Crystal record: Ta3PdIr2 (P4/mmm)

Ta3PdIr2 was built from Ta3RhPt2 (P4/mmm) by replacing Rh by Pd, then replacing Pt by Ir.

How was it computed?
Structure relaxed by r2SCAN in our DFT code. Relaxed separately: the hybrid HSE06 (our DFT code), PBEsol (our DFT code) and the machine-learned potential MACE-MPA-0.

Computing times, on virtual CPUs of a shared AMD EPYC server
Method | k-points | One run
r2SCAN (our DFT code) | 13×13×3 | 48 s on 1 CPU
r2SCAN (VASP) | 13×13×3 | not given
PBEsol (our DFT code) | 13×13×3 | 27 s on 1 CPU
r2SCAN (our DFT code, second run) | 13×13×3 | 25 s on 1 CPU
HSE06 (our DFT code) | 11×11×3 | 60 s on 4 CPUs
MACE-MPA-0 | n/a | under 1 s on 1 CPU
PBEsol+DMFT (w2dynamics) | 16×16×4 | not given
One run is the wall time to compute the 6-atom cell from scratch, at fixed geometry with those k-points, plus any analysis of its bands, orbitals and charges, which differs between methods. DMFT's k-points and times are for primitive cells, which can have fewer atoms, and one run covers its bands and all the iterations of its loop.

HSE06 tends to make a metal's bands too wide and its moments too large, so a GGA is often nearer to measurement. The density of states is a broadened average over interpolated bands, and can be 20% or more from the value at the Fermi level itself.

Where are the atoms?
The crystal is tetragonal, P4/mmm (No. 123), with a = 2.844 Å, c = 11.823 Å. Its sites are Pd 1d (1/2, 1/2, 1/2); Ta 1a (0, 0, 0), 2g (0, 0, 0.3268); Ir 2h (1/2, 1/2, 0.1658).

What does the calculation predict?
Property | r2SCAN | HSE06 | PBEsol | MACE-MPA-0
Formation energy (eV/atom) | −0.523 | −0.610 | −0.502 | −0.505
Volume per atom (Å³) | 15.94 | 15.85 | 15.69 | 16.29
Bulk modulus (GPa) | n/a | n/a | 269 | 247
Density of states at E_F (states/eV per atom) | 0.71 | 0.60 | 0.73 | n/a
Shear modulus (GPa) | n/a | n/a | 113 | 95
Debye temperature from elasticity (K) | n/a | n/a | 331 | 306
Highest phonon at Γ (cm⁻¹) | n/a | 184 | 185 | 181

It has no band gap in r2SCAN. It has none in HSE06 either. Dynamical mean-field theory (PBEsol+DMFT in w2dynamics; U = 5.1 eV and J = 0.7 eV on Pd d) describes the paramagnet at 600 K. Such results depend on U and J. The paramagnet is a Fermi liquid. It has a mass enhancement of 1.0 and no large unscreened d moment.

What is known of its stability?
At 0 K, PBEsol finds no imaginary vibration at the zone centre.